Relaxed structures: RuB

Films of RuB with (110) faces were cut to different thicknesses. Each has the bulk's composition, and bare surfaces. The in-plane lattice was held at the bulk's, and all atoms relaxed.

RuB (I41md), relaxed in r2SCAN (VASP):
{"group": "I4_1md", "cell": {"a": 2.838, "c": 10.084}, "sites": [["B", "4a", 0, 0, 0.5822], ["Ru", "4a", 0, 0, 0.0003]]}

RuB (I41md), relaxed in PBEsol (GPAW):
{"group": "I4_1md", "cell": {"a": 2.824, "c": 10.02}, "sites": [["B", "4a", 0, 0, 0.5824], ["Ru", "4a", 0, 0, 0.0001]]}

The (110) surface of RuB (I41md), 4.0 Å film, relaxed in r2SCAN (VASP):
8
Lattice="5.4264 0.004 0 -1.4866 3.7275 0 0 0 15.996" pbc="T T F"
B 1.251 1.528 6.681
Ru 1.199 3.658 6.67
Ru -0.738 1.89 7.4
B 3.135 3.498 7.416
Ru 1.976 1.892 8.596
B 0.422 3.496 8.58
B 3.964 1.53 9.316
Ru 3.912 3.66 9.326

The (110) surface of RuB (I41md), 4.0 Å film, relaxed in PBEsol (GPAW):
8
Lattice="5.3932 0.0008 0 -1.4797 3.7101 0 0 0 15.996" pbc="T T F"
B 1.225 1.492 6.69
Ru 1.188 3.642 6.671
Ru -0.737 1.894 7.403
B 3.135 3.491 7.405
Ru 1.96 1.894 8.593
B 0.438 3.491 8.591
B 3.922 1.493 9.306
Ru 3.885 3.643 9.325

The (110) surface of RuB (I41md), 5.0 Å film, relaxed in r2SCAN (VASP):
10
Lattice="5.4264 0.004 0 -1.4866 3.7275 0 0 0 16.9947" pbc="T T F"
Ru 1.229 3.647 6.59
B 1.131 1.462 6.687
Ru -0.756 1.942 7.49
B 3.153 3.571 7.465
Ru 2.045 1.896 8.497
B 0.502 3.441 8.497
B 4.001 1.443 9.53
Ru -1.442 3.662 9.505
B 1.084 1.581 10.308
Ru 2.658 0.063 10.404

The (110) surface of RuB (I41md), 5.0 Å film, relaxed in PBEsol (GPAW):
10
Lattice="5.3932 0.0008 0 -1.4797 3.7101 0 0 0 16.9947" pbc="T T F"
Ru 1.224 3.618 6.594
B 1.116 1.39 6.7
B 3.164 3.54 7.441
Ru -0.746 1.922 7.503
Ru 2.029 1.884 8.497
B 0.503 3.426 8.497
Ru -1.438 3.657 9.492
B 3.992 1.465 9.553
B 1.026 1.615 10.295
Ru 2.639 0.072 10.401

The (110) surface of RuB (I41md), 6.0 Å film, relaxed in r2SCAN (VASP):
12
Lattice="5.4264 0.004 0 -1.4866 3.7275 0 0 0 17.9934" pbc="T T F"
Ru 2.8 0.214 6.573
B 3.181 3.601 7.318
B 0.831 0.563 7.35
Ru -0.713 2.066 7.565
Ru 2.046 2.071 8.446
B 0.612 3.62 8.467
Ru 0.076 0.205 9.548
B 4.069 1.758 9.527
Ru 2.743 0.204 10.428
B 2.801 2.429 10.643
B 1.211 1.735 10.675
Ru -0.656 2.075 11.421

The (110) surface of RuB (I41md), 6.0 Å film, relaxed in PBEsol (GPAW):
12
Lattice="5.3932 0.0008 0 -1.4797 3.7101 0 0 0 17.9934" pbc="T T F"
Ru 2.779 0.205 6.589
B 0.831 0.566 7.338
B 3.158 3.584 7.345
Ru -0.707 2.054 7.557
Ru 2.036 2.06 8.453
B 0.6 3.599 8.483
Ru 0.079 0.205 9.54
B 4.037 1.745 9.511
Ru 2.729 0.2 10.436
B 1.201 1.729 10.649
B 2.788 2.421 10.655
Ru -0.657 2.06 11.404

The (110) surface of RuB (I41md), 7.0 Å film, relaxed in r2SCAN (VASP):
14
Lattice="5.4264 0.004 0 -1.4866 3.7275 0 0 0 18.992" pbc="T T F"
Ru 2.829 0.028 6.569
B 0.874 0.412 7.323
B 3.221 3.462 7.3
Ru -0.694 1.919 7.552
Ru 2.094 1.898 8.461
B 0.666 3.45 8.482
Ru 0.144 0.058 9.496
B 4.031 1.608 9.496
Ru 2.826 0.064 10.531
B 1.371 1.683 10.51
Ru -0.67 1.858 11.44
B 0.917 0.302 11.669
B 3.232 3.432 11.693
Ru 2.071 1.927 12.423

The (110) surface of RuB (I41md), 7.0 Å film, relaxed in PBEsol (GPAW):
14
Lattice="5.3932 0.0008 0 -1.4797 3.7101 0 0 0 18.992" pbc="T T F"
Ru 2.807 0.024 6.583
B 0.87 0.417 7.313
B 3.196 3.445 7.332
Ru -0.687 1.909 7.554
Ru 2.083 1.89 8.462
B 0.657 3.434 8.495
Ru 0.141 0.056 9.496
B 4.002 1.596 9.496
Ru 2.812 0.063 10.53
B 1.361 1.671 10.497
Ru -0.664 1.852 11.438
B 0.918 0.297 11.679
B 3.21 3.41 11.66
Ru 2.053 1.915 12.409
